Orthorhombic GdPtGe from first principles

The starting structure is Materials Project mp-1103746.

VASP relaxed the atoms and the lattice in PBE+U, with PBE PAW potentials (Ge_d, Gd, Pt), a 520 eV cutoff, Gaussian smearing of 0.1 eV, U = 6 eV on Gd f and 4×6×4 k-points along the computed cell's own vectors. The spins are collinear and spin–orbit coupling is left out, so no moment has an orbital part. An atom's moment is the part within a sphere round it, so the atoms' moments needn't add up to the cell's. In a test, a search of spin orders like the one below ended with antiparallel spins for three in four known antiferromagnets, and with parallel ones for seven in eight ferromagnets.

Computing times, on virtual CPUs of a shared server
Method | k-points | Work | Runs | Total CPU time
PBE+U (VASP) | 4×6×4 | 1 cell of 12 atoms, relaxed | 5 | 21 h
A total includes any relaxation, mostly from another method's geometry, and further runs for band edges, spin states, other properties or references, whose cells and meshes can differ.

The PBE+U formation energy is against the pure elements, each relaxed by the same method, and has no fitted corrections. In a test on known compounds, such values lay typically 0.05 eV per atom from measured enthalpies, and over 0.18 in one case of ten. It doesn't show whether the crystal is stable against other compounds.

The crystal is orthorhombic, Pnma (No. 62), with a = 7.144 Å, b = 4.411 Å, c = 7.686 Å. These and the sites are of the conventional cell, and the computed one has 12 atoms.

Element | Site | Position | Spin moment in PBE+U (μB)
Ge | 4c | 0.3115, 1/4, 0.0882 | −0.01
Gd | 4c | 0.0039, 3/4, 0.2035 | 6.90
Pt | 4c | 0.2047, 1/4, 0.4154 | −0.02

Net spin moment of the 12-atom cell: PBE+U gives 28.72 μB
Formation energy: PBE+U gives −1.073 eV/atom
Volume: PBE+U gives 20.19 Å³ per atom

In PBE+U the state given has parallel spins, and no gap or one of under 0.1 eV. Its spins started with sizes of 7 μB on Gd. The crystal was first relaxed from a start with parallel spins, and two other patterns of signs were then tried at that geometry. The first state is the one given. The nearest other had antiparallel spins that cancel, and lay within 1 meV per atom of Gd of it, above or below. So small a difference leaves the true order open. The relaxation kept the symmetry of the atoms and their starting spins. Any distortions of under 0.02 Å were then averaged out.